Relaxed structures: C8H7NO2

In C8H7NO2, every N atom was replaced by P, As or Sb. Each began in the structure of C8H7NO2, and the atoms and the lattice relaxed within its symmetry.

C8H7NO2 (P21), relaxed in r2SCAN+D3(BJ):
{"group": "P2_1", "cell": {"a": 4.196, "b": 6.942, "c": 11.763, "beta": 97.85}, "sites": [["C", "2a", 0.0801, 0.1341, 0.3684], ["C", "2a", 0.095, 0.0265, 0.907], ["C", "2a", 0.2796, 0.1379, 0.834], ["C", "2a", 0.3583, 0.0612, 0.7314], ["C", "2a", 0.3749, 0.326, 0.865], ["C", "2a", 0.3783, 0.8577, 0.3066], ["C", "2a", 0.4561, 0.9369, 0.2043], ["C", "2a", 0.473, 0.6691, 0.338], ["H", "2a", 0.0455, 0.1017, 0.9855], ["H", "2a", 0.1346, 0.2147, 0.2933], ["H", "2a", 0.1485, 0.8793, 0.4502], ["H", "2a", 0.2859, 0.9163, 0.7065], ["H", "2a", 0.3137, 0.3841, 0.9448], ["H", "2a", 0.3838, 0.0815, 0.1779], ["H", "2a", 0.4068, 0.6102, 0.4168], ["N", "2a", 0.2039, 0.9552, 0.381], ["O", "2a", 0.0048, 0.3629, 0.1143], ["O", "2a", 0.0881, 0.7016, 0.5637]]}

C8H7PO2 (P21), relaxed in r2SCAN+D3(BJ):
{"group": "P2_1", "cell": {"a": 4.098, "b": 7.535, "c": 12.579, "beta": 98.62}, "sites": [["C", "2a", 0.1645, 0.178, 0.3374], ["C", "2a", 0.1794, 0.003, 0.927], ["C", "2a", 0.2919, 0.3059, 0.8671], ["C", "2a", 0.3094, 0.1228, 0.8521], ["C", "2a", 0.3882, 0.4217, 0.7919], ["C", "2a", 0.4371, 0.0563, 0.7632], ["C", "2a", 0.4599, 0.6704, 0.3107], ["C", "2a", 0.4888, 0.8546, 0.2982], ["H", "2a", 0.097, 0.0698, 0.9968], ["H", "2a", 0.1589, 0.9085, 0.4483], ["H", "2a", 0.1839, 0.1984, 0.2512], ["H", "2a", 0.1946, 0.3552, 0.9369], ["H", "2a", 0.3584, 0.6177, 0.3789], ["H", "2a", 0.3653, 0.5635, 0.804], ["H", "2a", 0.4475, 0.9143, 0.7526], ["O", "2a", 0.0025, 0.7757, 0.6163], ["O", "2a", 0.1551, 0.8424, 0.9155], ["P", "2a", 0.4151, 0.9987, 0.4069]]}

C8H7PO2 (P21), relaxed in rVV10:
{"group": "P2_1", "cell": {"a": 4.101, "b": 7.54, "c": 12.517, "beta": 98.67}, "sites": [["C", "2a", 0.164, 0.1822, 0.3385], ["C", "2a", 0.1763, 0.999, 0.9273], ["C", "2a", 0.2915, 0.3043, 0.8689], ["C", "2a", 0.3086, 0.1202, 0.8527], ["C", "2a", 0.3882, 0.422, 0.7935], ["C", "2a", 0.4381, 0.055, 0.7626], ["C", "2a", 0.4585, 0.6711, 0.3114], ["C", "2a", 0.4888, 0.8559, 0.2981], ["H", "2a", 0.0939, 0.0649, 0.9983], ["H", "2a", 0.1617, 0.9112, 0.4507], ["H", "2a", 0.1794, 0.2027, 0.2511], ["H", "2a", 0.1939, 0.3527, 0.9397], ["H", "2a", 0.3562, 0.619, 0.3806], ["H", "2a", 0.365, 0.5643, 0.8066], ["H", "2a", 0.449, 0.9125, 0.7509], ["O", "2a", 0.002, 0.781, 0.6137], ["O", "2a", 0.1492, 0.8369, 0.9146], ["P", "2a", 0.42, 0.002, 0.4087]]}

C8H7AsO2 (P21), relaxed in rVV10:
{"group": "P2_1", "cell": {"a": 4.238, "b": 7.414, "c": 12.839, "beta": 98.83}, "sites": [["As", "2a", 0.4194, 0.0019, 0.4136], ["C", "2a", 0.1389, 0.1908, 0.332], ["C", "2a", 0.184, 0.0029, 0.9328], ["C", "2a", 0.2947, 0.3097, 0.8694], ["C", "2a", 0.3177, 0.1217, 0.8591], ["C", "2a", 0.3905, 0.4237, 0.7934], ["C", "2a", 0.4467, 0.6621, 0.2999], ["C", "2a", 0.4538, 0.0494, 0.775], ["C", "2a", 0.4857, 0.85, 0.2929], ["H", "2a", 0.1005, 0.0736, 0.0001], ["H", "2a", 0.1302, 0.8984, 0.4423], ["H", "2a", 0.1527, 0.2031, 0.2461], ["H", "2a", 0.1935, 0.3643, 0.9359], ["H", "2a", 0.3414, 0.6044, 0.3648], ["H", "2a", 0.3651, 0.5692, 0.8024], ["H", "2a", 0.4731, 0.9037, 0.769], ["O", "2a", 0.0295, 0.7903, 0.6253], ["O", "2a", 0.1562, 0.8377, 0.9224]]}

C8H7SbO2 (P21), relaxed in rVV10:
{"group": "P2_1", "cell": {"a": 4.442, "b": 7.746, "c": 12.176, "beta": 91.28}, "sites": [["C", "2a", 0.0151, 0.8083, 0.3186], ["C", "2a", 0.2184, 0.4984, 0.0643], ["C", "2a", 0.3164, 0.8278, 0.6967], ["C", "2a", 0.3347, 0.2009, 0.1269], ["C", "2a", 0.3741, 0.6494, 0.7051], ["C", "2a", 0.3789, 0.3794, 0.1392], ["C", "2a", 0.4383, 0.9418, 0.7738], ["C", "2a", 0.4575, 0.0862, 0.2043], ["H", "2a", 0.0646, 0.2988, 0.7691], ["H", "2a", 0.0881, 0.0933, 0.4589], ["H", "2a", 0.0904, 0.4336, 0.996], ["H", "2a", 0.1782, 0.8782, 0.6289], ["H", "2a", 0.1971, 0.1548, 0.0577], ["H", "2a", 0.4041, 0.0802, 0.7662], ["H", "2a", 0.4188, 0.9481, 0.1932], ["O", "2a", 0.2128, 0.6568, 0.0745], ["O", "2a", 0.2353, 0.727, 0.3501], ["Sb", "2a", 0.245, 0.4801, 0.5689]]}
